Relaxed structures: ScNbO4

In ScNbO4, one Sc atom in 8 was replaced by Zn or Ir. All runs used one cell of 48 atoms, in which the atoms and the lattice relaxed.

Zn substituting for Sc in ScNbO4 (P2/c), 1 in 8, spin-polarized, relaxed in r2SCAN:
{"group": "C2", "cell": {"a": 13.877, "b": 11.381, "c": 9.635, "beta": 132.93}, "sites": [["Nb", "4c", 0.0002, 0.2165, 0.2498], ["Nb", "4c", 0.0006, 0.7168, 0.7521], ["Nb", "4c", 0.2465, 0.5332, 0.4926], ["Nb", "4c", 0.2484, 0.5322, 0.0009], ["O", "4c", 0.0775, 0.8188, 0.1952], ["O", "4c", 0.0787, 0.3176, 0.696], ["O", "4c", 0.0792, 0.3166, 0.2003], ["O", "4c", 0.0804, 0.8172, 0.6981], ["O", "4c", 0.0912, 0.5724, 0.2307], ["O", "4c", 0.0931, 0.5718, 0.7342], ["O", "4c", 0.0938, 0.0705, 0.7339], ["O", "4c", 0.0949, 0.0721, 0.2369], ["O", "4c", 0.1553, 0.1772, 0.0153], ["O", "4c", 0.1558, 0.6784, 0.5144], ["O", "4c", 0.1572, 0.177, 0.5181], ["O", "4c", 0.1592, 0.68, 0.0164], ["O", "4c", 0.1687, 0.4336, 0.0532], ["O", "4c", 0.1713, 0.4326, 0.5529], ["O", "4c", 0.1716, 0.9312, 0.5536], ["O", "4c", 0.1717, 0.933, 0.0532], ["Sc", "2a", 0, 0.9688, 0], ["Sc", "2b", 0, 0.4652, 0.5], ["Sc", "2b", 0, 0.9639, 0.5], ["Sc", "4c", 0.2469, 0.2845, 0.248], ["Sc", "4c", 0.2499, 0.2855, 0.7494], ["Zn", "2a", 0, 0.4647, 0]]}

Zn substituting for Sc in ScNbO4 (P2/c), 1 in 8, spin-polarized, relaxed in PBEsol (doubtful):
{"group": "C2", "cell": {"a": 13.832, "b": 11.331, "c": 9.615, "beta": 133.0}, "sites": [["Nb", "4c", 0.0001, 0.2162, 0.2499], ["Nb", "4c", 0.0005, 0.7166, 0.752], ["Nb", "4c", 0.2464, 0.5334, 0.4924], ["Nb", "4c", 0.2485, 0.5321, 0.0009], ["O", "4c", 0.0774, 0.8194, 0.1948], ["O", "4c", 0.0788, 0.3178, 0.6956], ["O", "4c", 0.0794, 0.3171, 0.2005], ["O", "4c", 0.0803, 0.8173, 0.6975], ["O", "4c", 0.0908, 0.573, 0.2302], ["O", "4c", 0.0926, 0.5718, 0.7338], ["O", "4c", 0.0932, 0.0707, 0.7333], ["O", "4c", 0.0947, 0.0723, 0.2369], ["O", "4c", 0.1555, 0.1769, 0.0156], ["O", "4c", 0.1562, 0.6782, 0.5149], ["O", "4c", 0.1576, 0.1769, 0.5186], ["O", "4c", 0.1598, 0.6799, 0.0167], ["O", "4c", 0.1695, 0.4331, 0.0541], ["O", "4c", 0.1713, 0.4322, 0.5533], ["O", "4c", 0.1715, 0.9309, 0.5539], ["O", "4c", 0.1716, 0.9328, 0.0536], ["Sc", "2a", 0, 0.9692, 0], ["Sc", "2b", 0, 0.4654, 0.5], ["Sc", "2b", 0, 0.9638, 0.5], ["Sc", "4c", 0.247, 0.2844, 0.248], ["Sc", "4c", 0.2498, 0.7855, 0.2503], ["Zn", "2a", 0, 0.4644, 0]]}

Zn substituting for Sc in ScNbO4 (P2/c), 1 in 8, spin-polarized, relaxed in r2SCAN+D3(BJ)-ATM:
{"group": "C2", "cell": {"a": 13.85, "b": 11.348, "c": 9.62, "beta": 132.95}, "sites": [["Nb", "4c", 0.0002, 0.2167, 0.2498], ["Nb", "4c", 0.0007, 0.7171, 0.7525], ["Nb", "4c", 0.2464, 0.5329, 0.4924], ["Nb", "4c", 0.2484, 0.5319, 0.0009], ["O", "4c", 0.0776, 0.8193, 0.1953], ["O", "4c", 0.0789, 0.3181, 0.6964], ["O", "4c", 0.0793, 0.3172, 0.2004], ["O", "4c", 0.0809, 0.8176, 0.6987], ["O", "4c", 0.0911, 0.5726, 0.2302], ["O", "4c", 0.0934, 0.5722, 0.7342], ["O", "4c", 0.094, 0.0708, 0.7338], ["O", "4c", 0.0953, 0.0724, 0.2371], ["O", "4c", 0.1551, 0.1768, 0.0154], ["O", "4c", 0.1554, 0.6781, 0.5142], ["O", "4c", 0.157, 0.1767, 0.5183], ["O", "4c", 0.1592, 0.6798, 0.0166], ["O", "4c", 0.168, 0.4334, 0.0529], ["O", "4c", 0.1711, 0.4321, 0.5526], ["O", "4c", 0.1714, 0.9306, 0.5534], ["O", "4c", 0.1715, 0.9326, 0.0528], ["Sc", "2a", 0, 0.9693, 0], ["Sc", "2b", 0, 0.4656, 0.5], ["Sc", "2b", 0, 0.9642, 0.5], ["Sc", "4c", 0.247, 0.284, 0.2482], ["Sc", "4c", 0.2499, 0.2853, 0.7494], ["Zn", "2a", 0, 0.4645, 0]]}

Ir substituting for Sc in ScNbO4 (P2/c), 1 in 8, relaxed in r2SCAN:
{"group": "C2", "cell": {"a": 13.911, "b": 11.378, "c": 9.6, "beta": 132.97}, "sites": [["Ir", "2a", 0, 0.4483, 0], ["Nb", "4c", 0.001, 0.2133, 0.2559], ["Nb", "4c", 0.0025, 0.717, 0.7561], ["Nb", "4c", 0.2451, 0.5331, 0.4906], ["Nb", "4c", 0.2496, 0.5343, 0.9998], ["O", "4c", 0.0766, 0.3194, 0.1982], ["O", "4c", 0.0773, 0.8192, 0.1948], ["O", "4c", 0.0785, 0.3173, 0.6958], ["O", "4c", 0.0811, 0.8167, 0.6992], ["O", "4c", 0.0855, 0.5689, 0.2215], ["O", "4c", 0.091, 0.0715, 0.7314], ["O", "4c", 0.095, 0.5725, 0.7343], ["O", "4c", 0.0973, 0.0727, 0.2396], ["O", "4c", 0.1544, 0.1783, 0.0147], ["O", "4c", 0.1555, 0.6783, 0.51], ["O", "4c", 0.1594, 0.1778, 0.5213], ["O", "4c", 0.1612, 0.6806, 0.0186], ["O", "4c", 0.1684, 0.4366, 0.0524], ["O", "4c", 0.1701, 0.9335, 0.0513], ["O", "4c", 0.1704, 0.4329, 0.5514], ["O", "4c", 0.1728, 0.9316, 0.556], ["Sc", "2a", 0, 0.9703, 0], ["Sc", "2b", 0, 0.4661, 0.5], ["Sc", "2b", 0, 0.962, 0.5], ["Sc", "4c", 0.2488, 0.2834, 0.25], ["Sc", "4c", 0.2488, 0.7879, 0.2489]]}

Ir substituting for Sc in ScNbO4 (P2/c), 1 in 8, relaxed in PBEsol:
{"group": "C2", "cell": {"a": 13.867, "b": 11.333, "c": 9.57, "beta": 133.03}, "sites": [["Ir", "2a", 0, 0.448, 0], ["Nb", "4c", 0.0013, 0.2125, 0.2569], ["Nb", "4c", 0.0029, 0.7167, 0.7563], ["Nb", "4c", 0.2447, 0.5335, 0.49], ["Nb", "4c", 0.2498, 0.5346, 0.9996], ["O", "4c", 0.0749, 0.3202, 0.1971], ["O", "4c", 0.0771, 0.8195, 0.1946], ["O", "4c", 0.0787, 0.3172, 0.6954], ["O", "4c", 0.0821, 0.8167, 0.6996], ["O", "4c", 0.0839, 0.5685, 0.2194], ["O", "4c", 0.0903, 0.0712, 0.7306], ["O", "4c", 0.0945, 0.5726, 0.7334], ["O", "4c", 0.0972, 0.0728, 0.2395], ["O", "4c", 0.155, 0.1781, 0.0153], ["O", "4c", 0.1561, 0.6784, 0.5102], ["O", "4c", 0.1604, 0.1775, 0.5227], ["O", "4c", 0.1619, 0.6805, 0.0192], ["O", "4c", 0.1672, 0.4377, 0.0516], ["O", "4c", 0.1696, 0.9331, 0.0512], ["O", "4c", 0.1703, 0.4327, 0.5515], ["O", "4c", 0.1731, 0.9313, 0.5567], ["Sc", "2a", 0, 0.9701, 0], ["Sc", "2b", 0, 0.4655, 0.5], ["Sc", "2b", 0, 0.9612, 0.5], ["Sc", "4c", 0.2477, 0.284, 0.2493], ["Sc", "4c", 0.2485, 0.7884, 0.2486]]}

Ir substituting for Sc in ScNbO4 (P2/c), 1 in 8, relaxed in r2SCAN+D3(BJ)-ATM:
{"group": "C2", "cell": {"a": 13.889, "b": 11.347, "c": 9.588, "beta": 132.99}, "sites": [["Ir", "2a", 0, 0.4484, 0], ["Nb", "4c", 0.0012, 0.2135, 0.2562], ["Nb", "4c", 0.0025, 0.7173, 0.7562], ["Nb", "4c", 0.245, 0.5328, 0.4903], ["Nb", "4c", 0.2497, 0.5341, 0.9999], ["O", "4c", 0.0769, 0.3197, 0.1986], ["O", "4c", 0.0775, 0.8197, 0.195], ["O", "4c", 0.0787, 0.3178, 0.6962], ["O", "4c", 0.0814, 0.8171, 0.6996], ["O", "4c", 0.0854, 0.5692, 0.2212], ["O", "4c", 0.091, 0.0717, 0.7312], ["O", "4c", 0.0954, 0.5729, 0.7343], ["O", "4c", 0.0977, 0.073, 0.2398], ["O", "4c", 0.154, 0.1779, 0.0145], ["O", "4c", 0.1552, 0.678, 0.5099], ["O", "4c", 0.1594, 0.1774, 0.5217], ["O", "4c", 0.1612, 0.6804, 0.0188], ["O", "4c", 0.1684, 0.4362, 0.0525], ["O", "4c", 0.1697, 0.9331, 0.0509], ["O", "4c", 0.1701, 0.4325, 0.551], ["O", "4c", 0.1726, 0.931, 0.5556], ["Sc", "2a", 0, 0.9707, 0], ["Sc", "2b", 0, 0.4665, 0.5], ["Sc", "2b", 0, 0.9621, 0.5], ["Sc", "4c", 0.2488, 0.7879, 0.2488], ["Sc", "4c", 0.2488, 0.2829, 0.2501]]}
